Relaxed structures: WSSe

In WSSe, one Se atom in 8 was replaced by Cl, As or I. All runs used one cell of 24 atoms, in which the atoms and the lattice relaxed.

Cl substituting for Se in WSSe (P-3m1), 1 in 8, relaxed in PBE+D3(BJ) (VASP):
{"group": "P3m1", "cell": {"a": 6.398, "c": 12.52}, "sites": [["Cl", "1a", 0, 0, 0.8845], ["S", "1a", 0, 0, 0.6082], ["S", "1c", "2/3", "1/3", 0.3837], ["S", "3d", 0.0073, 0.5037, 0.6189], ["S", "3d", 0.1667, 0.3334, 0.3833], ["Se", "1c", "2/3", "1/3", 0.1215], ["Se", "3d", 0.0005, 0.5002, 0.8773], ["Se", "3d", 0.1667, 0.3335, 0.1219], ["W", "1a", 0, 0, 0.2597], ["W", "1c", "2/3", "1/3", 0.7395], ["W", "3d", 0.1578, 0.3157, 0.7399], ["W", "3d", 0.5002, 0.0003, 0.2598]]}

As substituting for Se in WSSe (P-3m1), 1 in 8, relaxed in PBE+D3(BJ) (VASP):
{"group": "P3m1", "cell": {"a": 6.452, "c": 12.302}, "sites": [["As", "1a", 0, 0, 0.8821], ["S", "1a", 0, 0, 0.6157], ["S", "1c", "2/3", "1/3", 0.3843], ["S", "3d", 0.1667, 0.3334, 0.3844], ["S", "3d", 0.501, 0.002, 0.6166], ["Se", "1c", "2/3", "1/3", 0.1205], ["Se", "3d", 0.0007, 0.5003, 0.8788], ["Se", "3d", 0.1664, 0.3328, 0.12], ["W", "1a", 0, 0, 0.2599], ["W", "1c", "2/3", "1/3", 0.7399], ["W", "3d", 0.0003, 0.5002, 0.26], ["W", "3d", 0.1657, 0.3313, 0.7394]]}

I substituting for Se in WSSe (P-3m1), 1 in 8, relaxed in PBE+D3(BJ) (VASP):
{"group": "P3m1", "cell": {"a": 6.444, "c": 12.635}, "sites": [["I", "1a", 0, 0, 0.8977], ["S", "1a", 0, 0, 0.6161], ["S", "1c", "2/3", "1/3", 0.3843], ["S", "3d", 0.0017, 0.5008, 0.6133], ["S", "3d", 0.1665, 0.3329, 0.3837], ["Se", "1c", "2/3", "1/3", 0.125], ["Se", "3d", 0.1675, 0.335, 0.126], ["Se", "3d", 0.5002, 0.0004, 0.8728], ["W", "1a", 0, 0, 0.2615], ["W", "1c", "2/3", "1/3", 0.7362], ["W", "3d", 0.1684, 0.3367, 0.7352], ["W", "3d", 0.5005, 0.001, 0.2621]]}
